Monoclinic Ag8Al from first principles

Ag8Al was modelled from Au8Al (C2/m) by replacing Au by Ag.

PBEsol: plane-wave DFT (GPAW), gave the structure
PET-OMat-S: machine-learned potential, relaxed for itself

Computing times, on virtual CPUs of a shared Intel Xeon server
Method | k-points | One run
PBEsol (GPAW) | 5×5×8 | 1.9 min on 6 CPUs
r2SCAN (VASP) | 5×5×8 | not given
TM (VASP) | 5×5×8 | not given
PET-OMat-S | n/a | under 1 s on 1 CPU
One run is the wall time to compute the 9-atom cell from scratch, at fixed geometry with those k-points, plus any analysis of its bands, orbitals and charges, which differs between methods.

The relaxed crystal lies within 0.1 Å of the higher symmetry I4/mmm. In a test of crystals so near a higher symmetry, about one in twenty had stopped over 1 meV per atom short of its minimum. Optical values are for the mean permittivity over polarisations, from direct transitions, broadened by 0.1 eV or more, and lack excitons, local fields and phonons. They have a k-mesh of their own (8×8×12), which can leave them a few per cent off. Free electrons have Gaussian fillings of 0.2 eV here, and an assumed damping of 0.1 eV. In tests on known metals, the reflectance of orange or red light was typically 5 points off, but up to 30 in coloured ones such as copper and gold. A good reflector's index mostly follows from the damping, and can be several times off. In tests on known crystals, the index and extinction at 193 nm were typically 0.1 off, and at times 0.6. The density of states is a broadened average over interpolated bands, and can be 20% or more from the value at the Fermi level itself.

The crystal is monoclinic (C2/m). Its primitive cell in POSCAR format:
Ag8Al
1.0
4.7154 -4.2729 -0.0494
4.7154 4.2729 -0.0494
-1.7112 0 3.7007
Al Ag
1 8
Direct
0 0 0
0.6693 0.3307 0
0.3307 0.6693 0
0.3308 0.3308 0.3305
0.6692 0.6692 0.6695
0.0001 0.3286 0.6643
0.9999 0.6714 0.3357
0.6714 0.9999 0.3357
0.3286 0.0001 0.6643

At 0 K, PET-OMat-S finds no imaginary vibration in a supercell of 72 atoms.

Formation energy (eV/atom): PBEsol gives −0.047, PET-OMat-S gives −0.039
Volume per atom (Å³): PBEsol gives 16.49, PET-OMat-S gives 17.49
Reflectance at 589 nm (%): PBEsol gives 90.8
Refractive index at 589 nm: PBEsol gives 0.38
Extinction coefficient at 193 nm: PBEsol gives 1.39
Bulk modulus (GPa): PET-OMat-S gives 89
Density of states at E_F (states/eV per atom): PBEsol gives 0.25

It has no band gap in PBEsol, and the states at the Fermi level are mainly Ag d and Ag p. With 7×7×11 k-points in place of 5×5×8, PBEsol gives a density of states at E_F of 0.28 states/eV per atom.